Li3Co4SnO8 (C2/m)

The starting structure is Materials Project mp-754169.

Method
VASP relaxed the atoms and the lattice in PBE+U, with PBE PAW potentials (Li_sv, O, Co, Sn_d), a 520 eV cutoff, Gaussian smearing of 0.05 eV, U = 3.32 eV on Co d and 5×5×5 k-points along the computed cell's own vectors. r2SCAN was run once at that geometry, with no U, from the same starting spins. The spins are collinear and spin–orbit coupling is left out, so no moment has an orbital part. An atom's moment is the part within a sphere round it, so the atoms' moments needn't add up to the cell's. In a test, such moments on V to Ni lay typically 0.2 to 0.4 μB from measured ordered moments. In a test, a search of spin orders like the one below ended with antiparallel spins for three in four known antiferromagnets, and with parallel ones for seven in eight ferromagnets.

Computing times, on virtual CPUs of a shared Intel Xeon server
Method | k-points | Work | Runs | Total CPU time
PBE+U (VASP) | 5×5×5 | 1 cell of 16 atoms, relaxed | 19 | 27 h
r2SCAN (VASP) | 5×5×5 | 1 cell of 16 atoms, fixed geometry | 1 | 6.7 h
A total includes any relaxation, mostly from another method's geometry, and further runs for band edges, spin states, other properties or references, whose cells and meshes can differ.

A machine-learned potential finds that the relaxed structure, once disturbed, distorts and gains about 11 meV per atom or more. The PBE+U formation energy is against the pure elements, each relaxed by the same method but with no U on Co. It includes the fitted corrections of Wang et al. (2021) that the Materials Project uses: −0.687 eV for each O and −1.638 eV for each Co. In a test on known compounds, such values lay typically 0.05 eV per atom from measured enthalpies, and over 0.18 in one case of ten. It doesn't show whether the crystal is stable against other compounds.

Results
Property | Method and value
Net spin moment of the 16-atom cell | PBE+U gives 5.00 μB, r2SCAN gives 5.01 μB
Formation energy | PBE+U gives −1.712 eV/atom
Volume | PBE+U gives 9.75 Å³ per atom

In PBE+U the state given has antiparallel spins that don't cancel, and a gap at the computed k-points. Its spins started with sizes of 4 μB on Co. The crystal was first relaxed from a start with parallel spins, and two other patterns of signs were then tried at that geometry. The lower lay 86 meV per atom of Co below the first state, so it was relaxed in its turn and is the one given. The first had parallel spins, with a net moment of 13.00 μB for this cell. An order that wasn't tried may lie lower. The relaxation kept the symmetry of the atoms and their starting spins. Any distortions of under 0.02 Å were then averaged out.

Structure
The crystal is monoclinic (C2/m). Its 16-atom cell in JSON:
{"lattice_angstrom": [[5.1462, -3.0503, -0.0085], [5.1462, 3.0503, -0.0085], [-3.4946, 0.0, 4.9742]], "species": ["Li", "Li", "Li", "O", "O", "O", "O", "O", "O", "O", "O", "Co", "Co", "Co", "Co", "Sn"], "fractional": [[0.5, 0.0, 0.0], [0.0, 0.0, 0.5], [0.0, 0.5, 0.0], [0.255, 0.255, 0.7393], [0.7355, 0.2558, 0.2446], [0.2558, 0.7355, 0.2446], [0.7746, 0.7746, 0.7645], [0.2254, 0.2254, 0.2355], [0.7442, 0.2645, 0.7554], [0.2645, 0.7442, 0.7554], [0.745, 0.745, 0.2607], [0.5, 0.5, 0.5], [0.0, 0.0, 0.0], [0.5, 0.0, 0.5], [0.0, 0.5, 0.5], [0.5, 0.5, 0.0]]}

Spin moments in μB, in the same order of atoms:
PBE+U: 0.00 0.00 0.00 0.06 0.00 0.00 −0.10 −0.10 0.00 0.00 0.06 2.63 −2.95 2.66 2.66 0.00
r2SCAN: 0.00 0.00 0.00 0.08 0.02 0.02 −0.07 −0.07 0.02 0.02 0.08 2.56 −2.86 2.58 2.58 −0.01